Relaxed structures: Ti3V2Si3

Biaxial strain was applied to Ti3V2Si3 in the (10-10) plane. Positive strain is tensile. Indices refer to the conventional cell of the ordered crystal (P63/mcm). The atoms and the rest of the lattice relaxed, so that the only stress is the imposed one.

Ti3V2Si3 (P63/mcm), -1% biaxial strain in the (10-10) plane, relaxed in PBEsol (VASP):
{"group": "Cmcm", "cell": {"a": 12.683, "b": 7.2, "c": 4.842}, "sites": [["Si", "4c", 0, 0.4018, 0.75], ["Si", "8g", 0.1999, 0.1993, 0.25], ["Ti", "4c", 0, 0.2389, 0.25], ["Ti", "8g", 0.1229, 0.1243, 0.75], ["V", "8e", 0.1663, 0.5, 0]]}

Ti3V2Si3 (P63/mcm), -2% biaxial strain in the (10-10) plane, relaxed in PBEsol (VASP):
{"group": "Cmcm", "cell": {"a": 12.766, "b": 7.127, "c": 4.793}, "sites": [["Si", "4c", 0, 0.4035, 0.75], ["Si", "8g", 0.2, 0.1988, 0.25], ["Ti", "4c", 0, 0.2336, 0.25], ["Ti", "8g", 0.1231, 0.1258, 0.75], ["V", "8e", 0.1658, 0.5, 0]]}

Ti3V2Si3 (P63/mcm), -3% biaxial strain in the (10-10) plane, relaxed in PBEsol (VASP):
{"group": "Cmcm", "cell": {"a": 12.851, "b": 7.055, "c": 4.744}, "sites": [["Si", "4c", 0, 0.4049, 0.75], ["Si", "8g", 0.2002, 0.1982, 0.25], ["Ti", "4c", 0, 0.2287, 0.25], ["Ti", "8g", 0.1232, 0.1271, 0.75], ["V", "8e", 0.1652, 0.5, 0]]}

Ti3V2Si3 (P63/mcm), -3% biaxial strain in the (10-10) plane, relaxed in r2SCAN (VASP):
{"group": "Cmcm", "cell": {"a": 12.914, "b": 7.093, "c": 4.774}, "sites": [["Si", "4c", 0, 0.4048, 0.75], ["Si", "8g", 0.2001, 0.1982, 0.25], ["Ti", "4c", 0, 0.2298, 0.25], ["Ti", "8g", 0.1235, 0.1275, 0.75], ["V", "8e", 0.1652, 0.5, 0]]}

Ti3V2Si3 (P63/mcm), -3% biaxial strain in the (10-10) plane, other dimensions held, relaxed in PBEsol (VASP):
{"group": "Cmcm", "cell": {"a": 12.597, "b": 7.055, "c": 4.744}, "sites": [["Si", "4c", 0, 0.4041, 0.75], ["Si", "8g", 0.2005, 0.1993, 0.25], ["Ti", "4c", 0, 0.2328, 0.25], ["Ti", "8g", 0.1221, 0.1246, 0.75], ["V", "8e", 0.1659, 0.5, 0]]}
